Relaxed structures: K2Li2HfSe4

In K2Li2HfSe4, every Hf atom was replaced by Ti, Zr or Sn. Each began in the structure of K2Li2HfSe4, and the atoms and the lattice relaxed within its symmetry.

K2Li2HfSe4 (C2/m), relaxed in SOGGA (VASP):
{"group": "C2/m", "cell": {"a": 14.785, "b": 3.972, "c": 7.593, "beta": 109.92}, "sites": [["Hf", "2a", 0, 0, 0], ["K", "4i", 0.1379, 0, 0.5636], ["Li", "4i", 0.1801, 0.5, 0.9815], ["Se", "4i", 0.0127, 0.5, 0.7677], ["Se", "4i", 0.1897, 0, 0.176]]}

K2Li2HfSe4 (C2/m), relaxed in WC (GPAW):
{"group": "C2/m", "cell": {"a": 14.885, "b": 3.998, "c": 7.635, "beta": 110.1}, "sites": [["Hf", "2a", 0, 0, 0], ["K", "4i", 0.1381, 0, 0.5624], ["Li", "4i", 0.1804, 0.5, 0.9818], ["Se", "4i", 0.0125, 0.5, 0.768], ["Se", "4i", 0.1897, 0, 0.1767]]}

K2Li2HfSe4 (C2/m), relaxed in r2SCAN+D3(BJ)-ATM (our DFT code):
{"group": "C2/m", "cell": {"a": 14.871, "b": 4.006, "c": 7.64, "beta": 110.25}, "sites": [["Hf", "2a", 0, 0, 0], ["K", "4i", 0.1377, 0, 0.5614], ["Li", "4i", 0.1813, 0.5, 0.9839], ["Se", "4i", 0.0139, 0.5, 0.7687], ["Se", "4i", 0.1907, 0, 0.1757]]}

K2Li2HfSe4 (C2/m), relaxed in HSE12 (our DFT code):
{"group": "C2/m", "cell": {"a": 14.971, "b": 4.027, "c": 7.732, "beta": 110.31}, "sites": [["Hf", "2a", 0, 0, 0], ["K", "4i", 0.1388, 0, 0.561], ["Li", "4i", 0.1812, 0.5, 0.9841], ["Se", "4i", 0.0138, 0.5, 0.7717], ["Se", "4i", 0.1898, 0, 0.1727]]}

K2Li2HfSe4 (C2/m), relaxed in rev-vdW-DF2 (CP2K):
{"group": "C2/m", "cell": {"a": 14.974, "b": 4.028, "c": 7.683, "beta": 110.18}, "sites": [["Hf", "2a", 0, 0, 0], ["K", "4i", 0.1385, 0, 0.5622], ["Li", "4i", 0.1805, 0.5, 0.9834], ["Se", "4i", 0.0133, 0.5, 0.7677], ["Se", "4i", 0.1903, 0, 0.1763]]}

K2Li2TiSe4 (C2/m), unstable to distortion according to a learned potential, relaxed in PBEsol (our DFT code):
{"group": "C2/m", "cell": {"a": 14.599, "b": 3.907, "c": 7.548, "beta": 109.83}, "sites": [["K", "4i", 0.1369, 0, 0.5633], ["Li", "4i", 0.1792, 0.5, 0.9791], ["Se", "4i", 0.0107, 0.5, 0.7749], ["Se", "4i", 0.1861, 0, 0.1742], ["Ti", "2a", 0, 0, 0]]}

K2Li2TiSe4 (C2/m), unstable to distortion according to a learned potential, relaxed in r2SCAN (our DFT code):
{"group": "C2/m", "cell": {"a": 14.743, "b": 3.957, "c": 7.63, "beta": 110.12}, "sites": [["K", "4i", 0.1369, 0, 0.5615], ["Li", "4i", 0.1799, 0.5, 0.9815], ["Se", "4i", 0.0118, 0.5, 0.7768], ["Se", "4i", 0.1864, 0, 0.1724], ["Ti", "2a", 0, 0, 0]]}

K2Li2TiSe4 (C2/m), unstable to distortion according to a learned potential, relaxed in r2SCAN+D3(BJ)-ATM (our DFT code):
{"group": "C2/m", "cell": {"a": 14.639, "b": 3.93, "c": 7.564, "beta": 110.05}, "sites": [["K", "4i", 0.1367, 0, 0.5622], ["Li", "4i", 0.1801, 0.5, 0.9812], ["Se", "4i", 0.0118, 0.5, 0.7749], ["Se", "4i", 0.187, 0, 0.1741], ["Ti", "2a", 0, 0, 0]]}

K2Li2TiSe4 (C2/m), unstable to distortion according to a learned potential, relaxed in HSE12 (our DFT code):
{"group": "C2/m", "cell": {"a": 14.721, "b": 3.941, "c": 7.649, "beta": 110.21}, "sites": [["K", "4i", 0.1382, 0, 0.5616], ["Li", "4i", 0.1804, 0.5, 0.9813], ["Se", "4i", 0.0117, 0.5, 0.779], ["Se", "4i", 0.1851, 0, 0.1705], ["Ti", "2a", 0, 0, 0]]}

K2Li2ZrSe4 (C2/m), relaxed in PBEsol (our DFT code):
{"group": "C2/m", "cell": {"a": 14.86, "b": 4.011, "c": 7.615, "beta": 109.93}, "sites": [["K", "4i", 0.1378, 0, 0.5628], ["Li", "4i", 0.1799, 0.5, 0.9829], ["Se", "4i", 0.0131, 0.5, 0.7667], ["Se", "4i", 0.191, 0, 0.1763], ["Zr", "2a", 0, 0, 0]]}

K2Li2ZrSe4 (C2/m), relaxed in r2SCAN+D3(BJ)-ATM (our DFT code):
{"group": "C2/m", "cell": {"a": 14.91, "b": 4.031, "c": 7.642, "beta": 110.17}, "sites": [["K", "4i", 0.1375, 0, 0.5615], ["Li", "4i", 0.181, 0.5, 0.9844], ["Se", "4i", 0.014, 0.5, 0.7671], ["Se", "4i", 0.1918, 0, 0.1763], ["Zr", "2a", 0, 0, 0]]}

K2Li2ZrSe4 (C2/m), relaxed in HSE12 (our DFT code):
{"group": "C2/m", "cell": {"a": 14.993, "b": 4.044, "c": 7.728, "beta": 110.22}, "sites": [["K", "4i", 0.1386, 0, 0.5613], ["Li", "4i", 0.1808, 0.5, 0.9843], ["Se", "4i", 0.0138, 0.5, 0.7706], ["Se", "4i", 0.1903, 0, 0.1729], ["Zr", "2a", 0, 0, 0]]}

K2Li2SnSe4 (C2/m), relaxed in PBEsol (our DFT code):
{"group": "C2/m", "cell": {"a": 14.872, "b": 4.076, "c": 7.718, "beta": 111.05}, "sites": [["K", "4i", 0.1385, 0, 0.5536], ["Li", "4i", 0.1843, 0.5, 0.9912], ["Se", "4i", 0.0161, 0.5, 0.7655], ["Se", "4i", 0.1934, 0, 0.1782], ["Sn", "2a", 0, 0, 0]]}

K2Li2SnSe4 (C2/m), relaxed in r2SCAN (our DFT code):
{"group": "C2/m", "cell": {"a": 14.995, "b": 4.105, "c": 7.795, "beta": 111.19}, "sites": [["K", "4i", 0.1381, 0, 0.5531], ["Li", "4i", 0.184, 0.5, 0.9916], ["Se", "4i", 0.016, 0.5, 0.768], ["Se", "4i", 0.1928, 0, 0.1762], ["Sn", "2a", 0, 0, 0]]}

K2Li2SnSe4 (C2/m), relaxed in SOGGA (VASP):
{"group": "C2/m", "cell": {"a": 14.824, "b": 4.058, "c": 7.692, "beta": 110.9}, "sites": [["K", "4i", 0.1383, 0, 0.555], ["Li", "4i", 0.1842, 0.5, 0.9903], ["Se", "4i", 0.0159, 0.5, 0.7652], ["Se", "4i", 0.1929, 0, 0.1783], ["Sn", "2a", 0, 0, 0]]}

K2Li2SnSe4 (C2/m), relaxed in WC (GPAW):
{"group": "C2/m", "cell": {"a": 14.921, "b": 4.084, "c": 7.729, "beta": 111.08}, "sites": [["K", "4i", 0.1386, 0, 0.5539], ["Li", "4i", 0.1842, 0.5, 0.9904], ["Se", "4i", 0.0155, 0.5, 0.7651], ["Se", "4i", 0.1929, 0, 0.179], ["Sn", "2a", 0, 0, 0]]}

K2Li2SnSe4 (C2/m), relaxed in r2SCAN+D3(BJ)-ATM (our DFT code):
{"group": "C2/m", "cell": {"a": 14.887, "b": 4.077, "c": 7.726, "beta": 111.1}, "sites": [["K", "4i", 0.1379, 0, 0.5538], ["Li", "4i", 0.1843, 0.5, 0.9913], ["Se", "4i", 0.0162, 0.5, 0.7662], ["Se", "4i", 0.1933, 0, 0.1779], ["Sn", "2a", 0, 0, 0]]}

K2Li2SnSe4 (C2/m), relaxed in HSE12 (our DFT code):
{"group": "C2/m", "cell": {"a": 14.977, "b": 4.087, "c": 7.811, "beta": 111.21}, "sites": [["K", "4i", 0.1387, 0, 0.5531], ["Li", "4i", 0.1841, 0.5, 0.9907], ["Se", "4i", 0.0157, 0.5, 0.7712], ["Se", "4i", 0.1913, 0, 0.1739], ["Sn", "2a", 0, 0, 0]]}

K2Li2SnSe4 (C2/m), relaxed in rev-vdW-DF2 (CP2K):
{"group": "C2/m", "cell": {"a": 15.073, "b": 4.153, "c": 7.813, "beta": 111.15}, "sites": [["K", "4i", 0.1385, 0, 0.5513], ["Li", "4i", 0.1846, 0.5, 0.9943], ["Se", "4i", 0.0176, 0.5, 0.7623], ["Se", "4i", 0.1959, 0, 0.1805], ["Sn", "2a", 0, 0, 0]]}
